Relaxed structures: SrFe2O6

In SrFe2O6, every O atom was replaced by S or Se. Each began in the structure of SrFe2O6, and the atoms and the lattice relaxed within its symmetry.

SrFe2S6 (P-31m), unstable to distortion according to a learned potential, relaxed in r2SCAN (VASP):
{"group": "P-31m", "cell": {"a": 5.86, "c": 6.297}, "sites": [["Fe", "2d", "1/3", "2/3", 0.5], ["S", "6k", 0, 0.4419, 0.2828], ["Sr", "1a", 0, 0, 0]]}

SrFe2Se6 (P-31m), spin-polarized, unstable to distortion according to a learned potential, relaxed in r2SCAN (VASP) (doubtful):
{"group": "P-31m", "cell": {"a": 6.774, "c": 5.535}, "sites": [["Fe", "2d", "1/3", "2/3", 0.5], ["Se", "6k", 0, 0.4265, 0.2534], ["Sr", "1a", 0, 0, 0]]}
